Crystal record: Li4NaAg3S4 (P-43m)

Li4NaAg3S4 was modelled from LiAgS (F-43m; itself made from Li2Se by substitution) by replacing 25% of the Ag by Na in an ordered pattern.

Structure relaxed by PBE in the program VASP. Also run on that structure: r2SCAN (GPAW). Relaxed separately: the machine-learned potential SevenNet-0.

Computing times, on virtual CPUs of a shared server
Method | k-points | One run
PBE (VASP) | 4×4×4 | not given
r2SCAN (GPAW) | 4×4×4 | 2.4 min on 2 CPUs
SevenNet-0 | n/a | under 1 s on 1 CPU
One run is the wall time to compute the 12-atom cell from scratch, at fixed geometry with those k-points, plus any analysis of its bands, orbitals and charges, which differs between methods.

The formation energy's elemental references include the S8 molecule.

The crystal is cubic (P-43m). Its primitive cell in JSON:
{"lattice_angstrom": [[0.0, -6.0502, 0.0], [-6.0502, 0.0, 0.0], [0.0, 0.0, -6.0502]], "species": ["Li", "Li", "Li", "Li", "S", "S", "S", "S", "Na", "Ag", "Ag", "Ag"], "fractional": [[0.75, 0.75, 0.75], [0.75, 0.25, 0.25], [0.25, 0.75, 0.25], [0.25, 0.25, 0.75], [0.9964, 0.9964, 0.9964], [0.9964, 0.5036, 0.5036], [0.5036, 0.9964, 0.5036], [0.5036, 0.5036, 0.9964], [0.25, 0.25, 0.25], [0.25, 0.75, 0.75], [0.75, 0.25, 0.75], [0.75, 0.75, 0.25]]}

At 0 K, PBE finds no imaginary vibration at the zone centre.

Property | Method and value
Band gap (eV) | PBE gives 1.08, r2SCAN gives 1.47
Formation energy (eV/atom) | PBE gives −0.791, SevenNet-0 gives −0.790
Volume per atom (Å³) | PBE gives 18.46, SevenNet-0 gives 18.80
Bulk modulus (GPa) | PBE gives 47, SevenNet-0 gives 45
Harmonic-mean electron mass (m_e) | PBE gives 0.202

In PBE the gap is direct in this ordered cell; the valence edge is mainly S p and Ag d; the conduction edge is mainly Ag s and S s.